Relaxed structures: CrPd14Ga

One point defect at a time was put into CrPd14Ga: Pd vacancy (site 2 of 5); Cr-on-Pd antisite (site 2 of 5); Pd vacancy (site 3 of 5). The perfect cell has 32 atoms. Its lattice was held, and the atoms relaxed.

CrPd14Ga (P4/mmm), spin-polarized, relaxed in r2SCAN+rVV10:
{"group": "P4/mmm", "cell": {"a": 5.485, "c": 7.761}, "sites": [["Cr", "1a", 0, 0, 0], ["Ga", "1c", 0.5, 0.5, 0], ["Pd", "1b", 0, 0, 0.5], ["Pd", "1d", 0.5, 0.5, 0.5], ["Pd", "2e", 0, 0.5, 0.5], ["Pd", "2f", 0, 0.5, 0], ["Pd", "8r", 0.2503, 0.2503, 0.2441]]}

A neutral Pd vacancy (site 2 of 5) in CrPd14Ga (P4/mmm), 32-atom cell, spin-polarized, relaxed in r2SCAN:
{"group": "I4/mmm", "cell": {"a": 7.795, "c": 15.588}, "sites": [["Cr", "4d", 0, 0.5, 0.25], ["Ga", "4e", 0, 0, 0.2506], ["Pd", "2a", 0, 0, 0], ["Pd", "4c", 0, 0.5, 0], ["Pd", "8f", 0.25, 0.25, 0.25], ["Pd", "8h", 0.2482, 0.2482, 0.5], ["Pd", "16n", 0, 0.2463, 0.3743], ["Pd", "16n", 0, 0.2507, 0.1274]]}

A neutral Pd vacancy (site 2 of 5) in CrPd14Ga (P4/mmm), 32-atom cell, spin-polarized, relaxed in PBEsol:
{"group": "I4/mmm", "cell": {"a": 7.727, "c": 15.429}, "sites": [["Cr", "4d", 0, 0.5, 0.25], ["Ga", "4e", 0, 0, 0.2503], ["Pd", "2a", 0, 0, 0], ["Pd", "4c", 0, 0.5, 0], ["Pd", "8f", 0.25, 0.25, 0.25], ["Pd", "8h", 0.2478, 0.2478, 0.5], ["Pd", "16n", 0, 0.2477, 0.3738], ["Pd", "16n", 0, 0.2516, 0.1275]]}

A neutral Pd vacancy (site 2 of 5) in CrPd14Ga (P4/mmm), 32-atom cell, spin-polarized, relaxed in r2SCAN+rVV10:
{"group": "I4/mmm", "cell": {"a": 7.757, "c": 15.522}, "sites": [["Cr", "4d", 0, 0.5, 0.25], ["Ga", "4e", 0, 0, 0.2504], ["Pd", "2a", 0, 0, 0], ["Pd", "4c", 0, 0.5, 0], ["Pd", "8f", 0.25, 0.25, 0.25], ["Pd", "8h", 0.2478, 0.2478, 0.5], ["Pd", "16n", 0, 0.2461, 0.3744], ["Pd", "16n", 0, 0.2508, 0.1273]]}

A neutral Cr-on-Pd antisite (site 2 of 5) in CrPd14Ga (P4/mmm), 32-atom cell, spin-polarized, relaxed in r2SCAN:
{"group": "I4/mmm", "cell": {"a": 7.795, "c": 15.588}, "sites": [["Cr", "2b", 0, 0, 0.5], ["Cr", "4d", 0, 0.5, 0.25], ["Ga", "4e", 0, 0, 0.2492], ["Pd", "2a", 0, 0, 0], ["Pd", "4c", 0, 0.5, 0], ["Pd", "8f", 0.25, 0.25, 0.25], ["Pd", "8h", 0.2468, 0.2468, 0.5], ["Pd", "16n", 0, 0.2483, 0.3727], ["Pd", "16n", 0, 0.2496, 0.1273]]}

A neutral Cr-on-Pd antisite (site 2 of 5) in CrPd14Ga (P4/mmm), 32-atom cell, spin-polarized, relaxed in PBEsol:
{"group": "I4/mmm", "cell": {"a": 7.727, "c": 15.429}, "sites": [["Cr", "2b", 0, 0, 0.5], ["Cr", "4d", 0, 0.5, 0.25], ["Ga", "4e", 0, 0, 0.2488], ["Pd", "2a", 0, 0, 0], ["Pd", "4c", 0, 0.5, 0], ["Pd", "8f", 0.25, 0.25, 0.25], ["Pd", "8h", 0.2462, 0.2462, 0.5], ["Pd", "16n", 0, 0.2484, 0.3731], ["Pd", "16n", 0, 0.2509, 0.1273]]}

A neutral Cr-on-Pd antisite (site 2 of 5) in CrPd14Ga (P4/mmm), 32-atom cell, spin-polarized, relaxed in r2SCAN+rVV10:
{"group": "I4/mmm", "cell": {"a": 7.757, "c": 15.522}, "sites": [["Cr", "2b", 0, 0, 0.5], ["Cr", "4d", 0, 0.5, 0.25], ["Ga", "4e", 0, 0, 0.2492], ["Pd", "2a", 0, 0, 0], ["Pd", "4c", 0, 0.5, 0], ["Pd", "8f", 0.25, 0.25, 0.25], ["Pd", "8h", 0.2469, 0.2469, 0.5], ["Pd", "16n", 0, 0.2484, 0.3728], ["Pd", "16n", 0, 0.2497, 0.1273]]}

A neutral Pd vacancy (site 3 of 5) in CrPd14Ga (P4/mmm), 32-atom cell, spin-polarized, relaxed in r2SCAN:
{"group": "Fmmm", "cell": {"a": 11.023, "b": 11.023, "c": 15.588}, "sites": [["Cr", "8d", 0.25, 0, 0.25], ["Ga", "8c", 0, 0.25, 0.25], ["Pd", "4a", 0, 0, 0], ["Pd", "8e", 0.25, 0.25, 0], ["Pd", "8f", 0.25, 0.25, 0.25], ["Pd", "8g", 0.2467, 0, 0.5], ["Pd", "8h", 0, 0.2464, 0.5], ["Pd", "8i", 0, 0, 0.2498], ["Pd", "32p", 0.1233, 0.1236, 0.3737], ["Pd", "32p", 0.1252, 0.1259, 0.1271]]}

A neutral Pd vacancy (site 3 of 5) in CrPd14Ga (P4/mmm), 32-atom cell, spin-polarized, relaxed in PBEsol:
{"group": "Fmmm", "cell": {"a": 10.928, "b": 10.928, "c": 15.429}, "sites": [["Cr", "8d", 0.25, 0, 0.25], ["Ga", "8c", 0, 0.25, 0.25], ["Pd", "4a", 0, 0, 0], ["Pd", "8e", 0.25, 0.25, 0], ["Pd", "8f", 0.25, 0.25, 0.25], ["Pd", "8g", 0.246, 0, 0.5], ["Pd", "8h", 0, 0.2463, 0.5], ["Pd", "8i", 0, 0, 0.2498], ["Pd", "32p", 0.1239, 0.1234, 0.3734], ["Pd", "32p", 0.1258, 0.1251, 0.1272]]}

A neutral Pd vacancy (site 3 of 5) in CrPd14Ga (P4/mmm), 32-atom cell, spin-polarized, relaxed in r2SCAN+rVV10:
{"group": "Fmmm", "cell": {"a": 10.97, "b": 10.97, "c": 15.522}, "sites": [["Cr", "8d", 0.25, 0, 0.25], ["Ga", "8c", 0, 0.25, 0.25], ["Pd", "4a", 0, 0, 0], ["Pd", "8e", 0.25, 0.25, 0], ["Pd", "8f", 0.25, 0.25, 0.25], ["Pd", "8g", 0.2462, 0, 0.5], ["Pd", "8h", 0, 0.246, 0.5], ["Pd", "8i", 0, 0, 0.2496], ["Pd", "32p", 0.1232, 0.1235, 0.3738], ["Pd", "32p", 0.1253, 0.1259, 0.1269]]}
